Computed properties of Rb2SiGeS (Ima2)

This crystal was modelled from Cs2SiCS (Ima2; itself made from Cs2SiP2 by substitution) by replacing Cs by Rb, then replacing C by Ge.

How was it computed?
The geometry is from PBE (GPAW, 500 eV cutoff) under symmetry constraints. Single-point runs followed with the hybrid HSE06@PBE (GPAW). Values from the machine-learned potential PET-MAD-S 1.6+D3(BJ) follow a separate relaxation.

Computing times, on virtual CPUs of a shared server
Method | k-points | One run
PBE (GPAW) | 5×5×5 | 4.9 min on 6 CPUs
HSE06@PBE (GPAW) | 3×3×3 | 4.5 min on 4 CPUs
PET-MAD-S 1.6+D3(BJ) | n/a | under 1 s on 1 CPU
One run is the wall time to compute the 10-atom cell from scratch, at fixed geometry with those k-points, plus any analysis of its bands, orbitals and charges, which differs between methods.

The formation energy's elemental references include the S8 molecule.

Where are the atoms?
The crystal is orthorhombic (Ima2). Its primitive cell in fractional coordinates:
a, b, c = 8.53, 8.53, 8.53 Å; α, β, γ = 136.22°, 127.92°, 70.33°
Ge 0.6718 0.0953 0.0765
Ge 0.0187 0.5953 0.9235
Si 0.7547 0.7547 0
Si 0.7547 0.2547 0.5
S 0.521 0.3989 0.6221
S 0.7768 0.8989 0.3779
Rb 0.278 0.8542 0.9239
Rb 0.2296 0.1469 0.5827
Rb 0.5642 0.6469 0.4173
Rb 0.9303 0.3542 0.0761

What is known of its stability?
At 0 K, PET-MAD-S 1.6+D3(BJ) finds no imaginary vibration in a supercell of 80 atoms.

What does the calculation predict?
Property | PBE | HSE06@PBE | PET-MAD-S 1.6+D3(BJ)
Band gap (eV) | 0.68 | 1.16 | n/a
Formation energy (eV/atom) | −0.413 | n/a | −0.567
Volume per atom (Å³) | 33.22 | n/a | 30.83
Bulk modulus (GPa) | n/a | n/a | 19

In PBE the gap is indirect; the valence edge is mainly Ge p and S p; the conduction edge is mainly Rb s, Ge s and S s.